Cubic Ca2SbPS6 from first principles

Ca2SbPS6 was built from Ba2SbPO6 (R-3; itself made from Ba2BiTaO6 by substitution) by replacing Ba by Ca, then replacing O by S.

We optimised the atoms and lattice with plane-wave PBE in Quantum ESPRESSO, keeping the symmetry. For comparison we relaxed it with the machine-learned potential SevenNet-0.

Computing times, on virtual CPUs of a shared server
Method | k-points | One run
PBE (Quantum ESPRESSO) | 6×6×6 | 2.4 min on 2 CPUs
r2SCAN (VASP) | 6×6×6 | not given
SevenNet-0 | n/a | 1.3 s on 1 CPU
One run is the wall time to compute the 10-atom cell from scratch, at fixed geometry with those k-points, plus any analysis of its bands, orbitals and charges, which differs between methods.

A machine-learned potential finds that this structure, once disturbed, distorts and gains at least 347 meV per atom. The density of states is a broadened average over interpolated bands, and can be 20% or more from the value at the Fermi level itself. The formation energy's elemental references include orthorhombic P and the S8 molecule.

Formation energy (eV/atom): PBE gives −0.555, SevenNet-0 gives −0.603
Volume per atom (Å³): PBE gives 22.38, SevenNet-0 gives 22.90
Density of states at E_F (states/eV per atom): PBE gives 0.47

It has no band gap in PBE, and the states at the Fermi level are mainly S p.

At 0 K, SevenNet-0 finds it unstable, with imaginary vibration at the zone centre (down to 218i cm⁻¹).

Cubic, Fm-3m (No. 225), with a = 9.638 Å
S 24e (0, 0, 0.236)
P 4a (0, 0, 0)
Sb 4b (0, 0, 1/2)
Ca 8c (1/4, 1/4, 1/4)